Computed properties of Y2Ga6As3N5 (Amm2)

Y2Ga6As3N5 was built from InGa3N4 (Pmm2; itself made from GaN by substitution) by replacing In by Y, then replacing 37.5% of the N by As in an ordered pattern.

We optimised the atoms and lattice with plane-wave r2SCAN in VASP, keeping the symmetry. For comparison we relaxed it with PBEsol (VASP) and the machine-learned potential PET-MAD-S 1.6.

Computing times, on virtual CPUs of a shared Intel Xeon server
Method | k-points | One run
r2SCAN (VASP) | 6×6×5 | 3.3 min on 12 CPUs
PBEsol (VASP) | 6×6×5 | 4.8 min on 4 CPUs
mBEEF (VASP) | 6×6×5 | 9.2 min on 4 CPUs
PET-MAD-S 1.6 | n/a | under 1 s on 1 CPU
One run is the wall time to compute the 16-atom cell from scratch, at fixed geometry with those k-points, plus any analysis of its bands, orbitals and charges, which differs between methods.

The density of states is a broadened average over interpolated bands, and can be 20% or more from the value at the Fermi level itself.

The crystal is orthorhombic (Amm2). Its primitive cell in fractional coordinates:
a, b, c = 5.882, 5.882, 7.877 Å; α, β, γ = 90°, 90°, 72.91°
N 0.6237 0.1202 0.2927
N 0.1202 0.6237 0.2927
N 0.125 0.125 0.5
N 0.6237 0.1202 0.7073
N 0.1202 0.6237 0.7073
As 0.6274 0.6274 0.5
As 0.5894 0.5894 0
As 0.0872 0.0872 0
Ga 0.983 0.983 0.3076
Ga 0.4704 0.4704 0.2762
Ga 0.4812 0.0373 0.5
Ga 0.0373 0.4812 0.5
Ga 0.983 0.983 0.6924
Ga 0.4704 0.4704 0.7238
Y 0.5812 0.077 0
Y 0.077 0.5812 0

Property | Method and value
Formation energy (eV/atom) | r2SCAN gives −0.613, PBEsol gives −0.524, PET-MAD-S 1.6 gives −0.593
Volume per atom (Å³) | r2SCAN gives 16.28, PBEsol gives 16.07, PET-MAD-S 1.6 gives 16.31
Bulk modulus (GPa) | PET-MAD-S 1.6 gives 114
Density of states within 0.4 eV of E_F (states/eV per atom) | r2SCAN gives 0.04, PBEsol gives 0.05

It has no band gap in r2SCAN, and the states at the Fermi level are mainly Y d and As p.

At 0 K, PET-MAD-S 1.6 finds no imaginary vibration in a supercell of 64 atoms.